Relaxed structures: Mo4S5Se3

Biaxial strain was applied to Mo4S5Se3 in the (0001) plane. Positive strain is tensile. The atoms and the rest of the lattice relaxed, so that the only stress is the imposed one.

Mo4S5Se3 (P3m1), -1% biaxial strain in the (0001) plane, relaxed in PBE+D3(BJ):
{"group": "P3m1", "cell": {"a": 3.163, "c": 24.751}, "sites": [["Mo", "1a", 0, 0, 0.1223], ["Mo", "1a", 0, 0, 0.6264], ["Mo", "1c", "2/3", "1/3", 0.3745], ["Mo", "1c", "2/3", "1/3", 0.8793], ["S", "1a", 0, 0, 0.9418], ["S", "1c", "2/3", "1/3", 0.0592], ["S", "1c", "2/3", "1/3", 0.1854], ["S", "1c", "2/3", "1/3", 0.5633], ["S", "1c", "2/3", "1/3", 0.6895], ["Se", "1a", 0, 0, 0.3051], ["Se", "1a", 0, 0, 0.4438], ["Se", "1a", 0, 0, 0.8095]]}

Mo4S5Se3 (P3m1), -1% biaxial strain in the (0001) plane, relaxed in r2SCAN+D3(BJ):
{"group": "P3m1", "cell": {"a": 3.184, "c": 25.3}, "sites": [["Mo", "1a", 0, 0, 0.1221], ["Mo", "1a", 0, 0, 0.6265], ["Mo", "1c", "2/3", "1/3", 0.3744], ["Mo", "1c", "2/3", "1/3", 0.8794], ["S", "1a", 0, 0, 0.9401], ["S", "1c", "2/3", "1/3", 0.0609], ["S", "1c", "2/3", "1/3", 0.1833], ["S", "1c", "2/3", "1/3", 0.5652], ["S", "1c", "2/3", "1/3", 0.6877], ["Se", "1a", 0, 0, 0.3072], ["Se", "1a", 0, 0, 0.4414], ["Se", "1a", 0, 0, 0.8118]]}

Mo4S5Se3 (P3m1), +1% biaxial strain in the (0001) plane, relaxed in PBE+D3(BJ):
{"group": "P3m1", "cell": {"a": 3.227, "c": 24.572}, "sites": [["Mo", "1a", 0, 0, 0.1224], ["Mo", "1a", 0, 0, 0.6264], ["Mo", "1c", "2/3", "1/3", 0.3745], ["Mo", "1c", "2/3", "1/3", 0.8792], ["S", "1a", 0, 0, 0.9413], ["S", "1c", "2/3", "1/3", 0.0597], ["S", "1c", "2/3", "1/3", 0.1851], ["S", "1c", "2/3", "1/3", 0.5636], ["S", "1c", "2/3", "1/3", 0.6891], ["Se", "1a", 0, 0, 0.3056], ["Se", "1a", 0, 0, 0.4433], ["Se", "1a", 0, 0, 0.8099]]}

Mo4S5Se3 (P3m1), +1% biaxial strain in the (0001) plane, relaxed in r2SCAN+D3(BJ):
{"group": "P3m1", "cell": {"a": 3.248, "c": 25.098}, "sites": [["Mo", "1a", 0, 0, 0.1222], ["Mo", "1a", 0, 0, 0.6264], ["Mo", "1c", "2/3", "1/3", 0.3744], ["Mo", "1c", "2/3", "1/3", 0.8793], ["S", "1a", 0, 0, 0.9397], ["S", "1c", "2/3", "1/3", 0.0612], ["S", "1c", "2/3", "1/3", 0.1831], ["S", "1c", "2/3", "1/3", 0.5655], ["S", "1c", "2/3", "1/3", 0.6873], ["Se", "1a", 0, 0, 0.3077], ["Se", "1a", 0, 0, 0.4411], ["Se", "1a", 0, 0, 0.8122]]}

Mo4S5Se3 (P3m1), +2% biaxial strain in the (0001) plane, relaxed in PBE+D3(BJ):
{"group": "P3m1", "cell": {"a": 3.259, "c": 24.487}, "sites": [["Mo", "1a", 0, 0, 0.1224], ["Mo", "1a", 0, 0, 0.6264], ["Mo", "1c", "2/3", "1/3", 0.3745], ["Mo", "1c", "2/3", "1/3", 0.8792], ["S", "1a", 0, 0, 0.9411], ["S", "1c", "2/3", "1/3", 0.0599], ["S", "1c", "2/3", "1/3", 0.1849], ["S", "1c", "2/3", "1/3", 0.5638], ["S", "1c", "2/3", "1/3", 0.6889], ["Se", "1a", 0, 0, 0.3058], ["Se", "1a", 0, 0, 0.4431], ["Se", "1a", 0, 0, 0.8101]]}

Mo4S5Se3 (P3m1), +2% biaxial strain in the (0001) plane, relaxed in r2SCAN+D3(BJ):
{"group": "P3m1", "cell": {"a": 3.281, "c": 25.002}, "sites": [["Mo", "1a", 0, 0, 0.1222], ["Mo", "1a", 0, 0, 0.6264], ["Mo", "1c", "2/3", "1/3", 0.3744], ["Mo", "1c", "2/3", "1/3", 0.8793], ["S", "1a", 0, 0, 0.9395], ["S", "1c", "2/3", "1/3", 0.0614], ["S", "1c", "2/3", "1/3", 0.183], ["S", "1c", "2/3", "1/3", 0.5656], ["S", "1c", "2/3", "1/3", 0.6872], ["Se", "1a", 0, 0, 0.3079], ["Se", "1a", 0, 0, 0.4409], ["Se", "1a", 0, 0, 0.8123]]}

Mo4S5Se3 (P3m1), +2% biaxial strain in the (0001) plane, other dimensions held, relaxed in PBE+D3(BJ):
{"group": "P3m1", "cell": {"a": 3.259, "c": 24.66}, "sites": [["Mo", "1a", 0, 0, 0.1225], ["Mo", "1a", 0, 0, 0.6263], ["Mo", "1c", "2/3", "1/3", 0.3745], ["Mo", "1c", "2/3", "1/3", 0.8792], ["S", "1a", 0, 0, 0.9407], ["S", "1c", "2/3", "1/3", 0.0603], ["S", "1c", "2/3", "1/3", 0.1846], ["S", "1c", "2/3", "1/3", 0.5642], ["S", "1c", "2/3", "1/3", 0.6884], ["Se", "1a", 0, 0, 0.3063], ["Se", "1a", 0, 0, 0.4427], ["Se", "1a", 0, 0, 0.8105]]}

Mo4S5Se3 (P3m1), +2% biaxial strain in the (0001) plane, other dimensions held, relaxed in r2SCAN+D3(BJ):
{"group": "P3m1", "cell": {"a": 3.281, "c": 25.199}, "sites": [["Mo", "1a", 0, 0, 0.1223], ["Mo", "1a", 0, 0, 0.6264], ["Mo", "1c", "2/3", "1/3", 0.3744], ["Mo", "1c", "2/3", "1/3", 0.8792], ["S", "1a", 0, 0, 0.939], ["S", "1c", "2/3", "1/3", 0.0619], ["S", "1c", "2/3", "1/3", 0.1826], ["S", "1c", "2/3", "1/3", 0.566], ["S", "1c", "2/3", "1/3", 0.6867], ["Se", "1a", 0, 0, 0.3084], ["Se", "1a", 0, 0, 0.4404], ["Se", "1a", 0, 0, 0.8127]]}
